Relaxed structures: TiN

Films of TiN with (001) faces were cut to different thicknesses. Each has the bulk's composition, and bare surfaces. The in-plane lattice was held at the bulk's, and all atoms relaxed.

The (001) surface of TiN (Fm-3m), 8.4 Å film, relaxed in LDA (VASP):
8
Lattice="2.9532 0 0 0 2.9532 0 0 0 19.3069" pbc="T T F"
N 0 0 6.483
Ti 1.477 1.477 6.641
N 1.477 1.477 8.582
Ti 0 0 8.653
N 0 0 10.725
Ti 1.477 1.477 10.654
Ti 0 0 12.666
N 1.477 1.477 12.823

The (001) surface of TiN (Fm-3m), 12.6 Å film, relaxed in LDA (VASP):
12
Lattice="2.9532 0 0 0 2.9532 0 0 0 23.5114" pbc="T T F"
N 0 0 6.49
Ti 1.477 1.477 6.657
Ti 0 0 8.649
N 1.477 1.477 8.611
N 0 0 10.736
Ti 1.477 1.477 10.684
Ti 0 0 12.827
N 1.477 1.477 12.775
N 0 0 14.901
Ti 1.477 1.477 14.862
Ti 0 0 16.854
N 1.477 1.477 17.021

The (001) surface of TiN (Fm-3m), 16.8 Å film, relaxed in LDA (VASP):
16
Lattice="2.9532 0 0 0 2.9532 0 0 0 27.716" pbc="T T F"
N 0 0 6.495
Ti 1.477 1.477 6.657
Ti 0 0 8.646
N 1.477 1.477 8.627
N 0 0 10.733
Ti 1.477 1.477 10.717
Ti 0 0 12.832
N 1.477 1.477 12.797
N 0 0 14.919
Ti 1.477 1.477 14.884
Ti 0 0 16.999
N 1.477 1.477 16.983
N 0 0 19.089
Ti 1.477 1.477 19.07
Ti 0 0 21.059
N 1.477 1.477 21.221
